Relaxed structures: InSiO3

Films of InSiO3 with (11-20) faces were cut to different thicknesses. Each has the bulk's composition, and bare surfaces. Indices refer to the conventional cell of the ordered crystal (P-31m). The in-plane lattice was held at the bulk's, and all atoms relaxed.

InSiO3 (P-31m), relaxed in HSE06:
{"group": "P-31m", "cell": {"a": 4.744, "c": 6.818}, "sites": [["In", "2e", 0, 0, 0.1998], ["O", "6k", 0, 0.3787, 0.3564], ["Si", "2d", "1/3", "2/3", 0.5]]}

InSiO3 (P-31m), relaxed in PBEsol:
{"group": "P-31m", "cell": {"a": 4.766, "c": 6.787}, "sites": [["In", "2e", 0, 0, 0.1992], ["O", "6k", 0, 0.38, 0.6453], ["Si", "2d", "1/3", "2/3", 0.5]]}

InSiO3 (P-31m), relaxed in r2SCAN:
{"group": "P-31m", "cell": {"a": 4.75, "c": 6.827}, "sites": [["In", "2e", 0, 0, 0.1992], ["O", "6k", 0, 0.379, 0.3563], ["Si", "2d", "1/3", "2/3", 0.5]]}

InSiO3 (P-31m), relaxed in r2SCAN+D4:
{"group": "P-31m", "cell": {"a": 4.741, "c": 6.807}, "sites": [["In", "2e", 0, 0, 0.1988], ["O", "6k", 0, 0.3791, 0.6441], ["Si", "2d", "1/3", "2/3", 0.5]]}

The (11-20) surface of InSiO3 (P-31m), 4.8 Å film, relaxed in HSE06:
20
Lattice="8.2167 0 0 0 6.8183 0 0 0 17.1941" pbc="T T F"
O 2.411 2.487 6.463
O 5.805 2.487 6.463
In 4.108 1.712 7.261
O 0 1.906 7.262
Si 1.329 3.044 7.532
Si 6.887 3.044 7.532
O 0 4.155 7.646
In 4.108 5.827 7.991
O 2.464 4.405 8.112
O 5.753 4.405 8.112
O 1.645 2.414 9.082
O 6.572 2.414 9.082
In 0 0.991 9.203
O 4.108 2.664 9.548
Si 2.779 3.775 9.662
Si 5.438 3.775 9.662
O 4.108 4.913 9.932
In 0 5.106 9.933
O 1.697 4.332 10.731
O 6.52 4.332 10.731

The (11-20) surface of InSiO3 (P-31m), 4.8 Å film, relaxed in PBEsol:
20
Lattice="8.2555 0 0 0 6.7868 0 0 0 17.1941" pbc="T T F"
O 2.427 2.468 6.443
O 5.829 2.468 6.443
O 0 1.889 7.236
In 4.128 1.744 7.307
Si 1.34 3.024 7.524
Si 6.916 3.024 7.524
O 0 4.151 7.647
In 4.128 5.83 8.008
O 2.473 4.398 8.112
O 5.783 4.398 8.112
O 1.655 2.388 9.082
O 6.6 2.388 9.082
In 0 0.957 9.186
O 4.128 2.635 9.547
Si 2.788 3.763 9.671
Si 5.467 3.763 9.671
In 0 5.043 9.888
O 4.128 4.898 9.958
O 1.701 4.318 10.751
O 6.554 4.318 10.751

The (11-20) surface of InSiO3 (P-31m), 4.8 Å film, relaxed in r2SCAN:
20
Lattice="8.2265 0 0 0 6.8269 0 0 0 17.1941" pbc="T T F"
O 2.419 2.496 6.456
O 5.807 2.496 6.456
O 0 1.911 7.245
In 4.113 1.731 7.293
Si 1.333 3.045 7.526
Si 6.893 3.045 7.526
O 0 4.162 7.646
In 4.113 5.846 8.003
O 2.466 4.415 8.117
O 5.761 4.415 8.117
O 1.647 2.412 9.077
O 6.579 2.412 9.077
In 0 0.981 9.191
O 4.113 2.665 9.548
Si 2.78 3.782 9.669
Si 5.446 3.782 9.669
O 4.113 4.916 9.949
In 0 5.096 9.901
O 1.694 4.331 10.738
O 6.533 4.331 10.738

The (11-20) surface of InSiO3 (P-31m), 4.8 Å film, relaxed in r2SCAN+D4:
20
Lattice="8.2109 0 0 0 6.8068 0 0 0 17.1941" pbc="T T F"
O 2.417 2.497 6.451
O 5.794 2.497 6.451
O 0 1.904 7.241
In 4.105 1.725 7.289
Si 1.331 3.04 7.523
Si 6.88 3.04 7.523
O 0 4.155 7.643
In 4.105 5.834 8.009
O 2.461 4.406 8.122
O 5.75 4.406 8.122
O 1.645 2.401 9.072
O 6.566 2.401 9.072
In 0 0.973 9.185
O 4.105 2.651 9.551
Si 2.775 3.767 9.671
Si 5.436 3.767 9.671
In 0 5.082 9.905
O 4.105 4.903 9.953
O 1.689 4.31 10.743
O 6.522 4.31 10.743

The (11-20) surface of InSiO3 (P-31m), 7.1 Å film, relaxed in HSE06:
30
Lattice="8.2167 0 0 0 6.8183 0 0 0 19.5773" pbc="T T F"
O 2.457 2.403 6.493
O 5.76 2.403 6.493
O 0 2.009 7.028
In 4.108 1.526 7.25
Si 1.308 2.933 7.506
Si 6.909 2.933 7.506
O 0 4.169 7.714
In 4.108 5.545 7.912
O 2.521 4.225 8.238
O 5.696 4.225 8.238
O 1.536 2.309 9.074
O 6.681 2.309 9.074
O 4.108 2.334 9.338
In 0 5.479 9.402
Si 2.722 3.409 9.789
Si 5.495 3.409 9.789
In 0 1.339 10.176
O 4.108 4.484 10.239
O 1.536 4.509 10.504
O 6.681 4.509 10.504
O 2.521 2.594 11.339
O 5.696 2.594 11.339
In 4.108 1.273 11.666
O 0 2.65 11.863
Si 1.308 3.885 12.072
Si 6.909 3.885 12.072
In 4.108 5.293 12.327
O 0 4.81 12.549
O 2.457 4.415 13.084
O 5.76 4.415 13.084

The (11-20) surface of InSiO3 (P-31m), 7.1 Å film, relaxed in PBEsol:
30
Lattice="8.2555 0 0 0 6.7868 0 0 0 19.5773" pbc="T T F"
O 2.46 2.316 6.476
O 5.795 2.316 6.476
O 0 1.939 7.03
In 4.128 1.499 7.276
Si 1.317 2.873 7.5
Si 6.939 2.873 7.5
O 0 4.122 7.688
In 4.128 5.528 7.977
O 2.531 4.171 8.213
O 5.725 4.171 8.213
O 1.546 2.264 9.088
O 6.709 2.264 9.088
O 4.128 2.291 9.381
In 0 5.463 9.356
Si 2.72 3.393 9.789
Si 5.536 3.393 9.789
In 0 1.323 10.222
O 4.128 4.496 10.197
O 1.546 4.523 10.489
O 6.709 4.523 10.489
O 2.531 2.616 11.364
O 5.725 2.616 11.364
In 4.128 1.259 11.601
O 0 2.665 11.889
Si 1.317 3.914 12.077
Si 6.939 3.914 12.077
In 4.128 5.288 12.302
O 0 4.848 12.547
O 2.46 4.471 13.102
O 5.795 4.471 13.102

The (11-20) surface of InSiO3 (P-31m), 7.1 Å film, relaxed in r2SCAN:
30
Lattice="8.2265 0 0 0 6.8269 0 0 0 19.5773" pbc="T T F"
O 2.458 2.372 6.491
O 5.768 2.372 6.491
O 0 1.975 7.036
In 4.113 1.507 7.269
Si 1.309 2.907 7.502
Si 6.918 2.907 7.502
O 0 4.148 7.695
In 4.113 5.552 7.96
O 2.522 4.21 8.229
O 5.704 4.21 8.229
O 1.536 2.3 9.081
O 6.691 2.3 9.081
O 4.113 2.326 9.36
In 0 5.49 9.369
Si 2.715 3.413 9.789
Si 5.512 3.413 9.789
In 0 1.337 10.208
O 4.113 4.501 10.217
O 1.536 4.527 10.496
O 6.691 4.527 10.496
O 2.522 2.617 11.348
O 5.704 2.617 11.348
In 4.113 1.274 11.617
O 0 2.679 11.882
Si 1.309 3.92 12.075
Si 6.918 3.92 12.075
In 4.113 5.32 12.309
O 0 4.852 12.541
O 2.458 4.455 13.086
O 5.768 4.455 13.086

The (11-20) surface of InSiO3 (P-31m), 7.1 Å film, relaxed in r2SCAN+D4:
30
Lattice="8.2109 0 0 0 6.8068 0 0 0 19.5773" pbc="T T F"
O 2.455 2.363 6.491
O 5.756 2.363 6.491
O 0 1.958 7.042
In 4.105 1.496 7.272
Si 1.307 2.894 7.504
Si 6.904 2.894 7.504
O 0 4.134 7.693
In 4.105 5.538 7.965
O 2.516 4.198 8.23
O 5.695 4.198 8.23
O 1.533 2.289 9.083
O 6.678 2.289 9.083
O 4.105 2.315 9.362
In 0 5.477 9.363
Si 2.708 3.403 9.789
Si 5.503 3.403 9.789
In 0 1.329 10.215
O 4.105 4.491 10.215
O 1.533 4.517 10.494
O 6.678 4.517 10.494
O 2.516 2.608 11.348
O 5.695 2.608 11.348
In 4.105 1.268 11.612
O 0 2.673 11.885
Si 1.307 3.912 12.073
Si 6.904 3.912 12.073
In 4.105 5.311 12.306
O 0 4.848 12.535
O 2.455 4.444 13.086
O 5.756 4.444 13.086

The (11-20) surface of InSiO3 (P-31m), 9.5 Å film, relaxed in HSE06:
40
Lattice="8.2167 0 0 0 6.8183 0 0 0 21.9604" pbc="T T F"
O 2.468 2.478 6.475
O 5.749 2.478 6.475
O 0 1.909 7.109
In 4.108 1.546 7.245
Si 1.305 2.908 7.502
Si 6.912 2.908 7.502
O 0 4.104 7.665
In 4.108 5.547 7.96
O 2.446 4.299 8.314
O 5.77 4.299 8.314
O 1.59 2.258 9.045
O 6.627 2.258 9.045
O 4.108 2.476 9.219
In 0 5.268 9.46
In 0 1.152 9.849
Si 2.733 3.39 9.805
Si 5.483 3.39 9.805
O 4.108 4.545 10.275
O 1.466 4.304 10.624
O 6.751 4.304 10.624
O 2.642 2.514 11.336
O 5.574 2.514 11.336
O 0 2.273 11.686
In 4.108 5.666 12.112
Si 1.375 3.428 12.156
Si 6.842 3.428 12.156
In 4.108 1.55 12.5
O 0 4.342 12.742
O 2.519 4.561 12.915
O 5.698 4.561 12.915
O 1.662 2.519 13.646
O 6.555 2.519 13.646
In 0 1.271 14.001
O 4.108 2.714 14.296
Si 2.803 3.91 14.458
Si 5.413 3.91 14.458
In 0 5.272 14.715
O 4.108 4.909 14.852
O 1.64 4.341 15.485
O 6.576 4.341 15.485

The (11-20) surface of InSiO3 (P-31m), 9.5 Å film, relaxed in PBEsol:
40
Lattice="8.2555 0 0 0 6.7868 0 0 0 21.9604" pbc="T T F"
O 2.477 2.419 6.445
O 5.779 2.419 6.445
O 0 1.839 7.108
In 4.128 1.521 7.249
Si 1.313 2.852 7.486
Si 6.942 2.852 7.486
O 0 4.061 7.623
In 4.128 5.524 7.996
O 2.442 4.264 8.297
O 5.813 4.264 8.297
O 1.606 2.209 9.045
O 6.65 2.209 9.045
O 4.128 2.447 9.225
In 0 5.227 9.417
Si 2.741 3.363 9.799
Si 5.515 3.363 9.799
In 0 1.119 9.856
O 4.128 4.547 10.25
O 1.469 4.286 10.616
O 6.787 4.286 10.616
O 2.659 2.501 11.345
O 5.597 2.501 11.345
O 0 2.24 11.71
In 4.128 5.668 12.104
Si 1.387 3.424 12.161
Si 6.868 3.424 12.161
In 4.128 1.56 12.543
O 0 4.34 12.735
O 2.522 4.578 12.915
O 5.734 4.578 12.915
O 1.685 2.523 13.664
O 6.57 2.523 13.664
In 0 1.263 13.964
O 4.128 2.726 14.338
Si 2.815 3.934 14.474
Si 5.441 3.934 14.474
In 0 5.265 14.711
O 4.128 4.948 14.852
O 1.651 4.368 15.515
O 6.605 4.368 15.515

The (11-20) surface of InSiO3 (P-31m), 9.5 Å film, relaxed in r2SCAN:
40
Lattice="8.2265 0 0 0 6.8269 0 0 0 21.9604" pbc="T T F"
O 2.472 2.464 6.468
O 5.754 2.464 6.468
O 0 1.87 7.116
In 4.113 1.532 7.256
Si 1.304 2.882 7.493
Si 6.922 2.882 7.493
O 0 4.081 7.634
In 4.113 5.557 7.998
O 2.439 4.302 8.314
O 5.788 4.302 8.314
O 1.593 2.25 9.045
O 6.633 2.25 9.045
O 4.113 2.485 9.219
In 0 5.261 9.429
Si 2.732 3.392 9.803
Si 5.495 3.392 9.803
In 0 1.134 9.851
O 4.113 4.564 10.267
O 1.461 4.304 10.623
O 6.765 4.304 10.623
O 2.652 2.522 11.338
O 5.575 2.522 11.338
O 0 2.263 11.693
In 4.113 5.693 12.109
Si 1.381 3.435 12.158
Si 6.845 3.435 12.158
In 4.113 1.566 12.531
O 0 4.342 12.741
O 2.52 4.577 12.915
O 5.707 4.577 12.915
O 1.674 2.524 13.646
O 6.552 2.524 13.646
In 0 1.27 13.962
O 4.113 2.745 14.326
Si 2.809 3.945 14.467
Si 5.417 3.945 14.467
In 0 5.295 14.705
O 4.113 4.956 14.845
O 1.641 4.363 15.492
O 6.585 4.363 15.492

The (11-20) surface of InSiO3 (P-31m), 9.5 Å film, relaxed in r2SCAN+D4:
40
Lattice="8.2109 0 0 0 6.8068 0 0 0 21.9604" pbc="T T F"
O 2.47 2.457 6.471
O 5.741 2.457 6.471
O 0 1.856 7.121
In 4.105 1.521 7.26
Si 1.302 2.871 7.496
Si 6.909 2.871 7.496
O 0 4.069 7.633
In 4.105 5.543 8.003
O 2.432 4.292 8.317
O 5.779 4.292 8.317
O 1.591 2.239 9.048
O 6.62 2.239 9.048
O 4.105 2.474 9.221
In 0 5.246 9.426
Si 2.726 3.381 9.804
Si 5.485 3.381 9.804
In 0 1.126 9.857
O 4.105 4.553 10.267
O 1.458 4.294 10.623
O 6.753 4.294 10.623
O 2.647 2.512 11.338
O 5.564 2.512 11.338
O 0 2.254 11.693
In 4.105 5.681 12.104
Si 1.379 3.426 12.156
Si 6.831 3.426 12.156
In 4.105 1.56 12.535
O 0 4.332 12.739
O 2.515 4.567 12.913
O 5.696 4.567 12.913
O 1.674 2.515 13.643
O 6.537 2.515 13.643
In 0 1.264 13.957
O 4.105 2.737 14.328
Si 2.804 3.936 14.465
Si 5.407 3.936 14.465
In 0 5.286 14.701
O 4.105 4.95 14.84
O 1.636 4.35 15.49
O 6.575 4.35 15.49
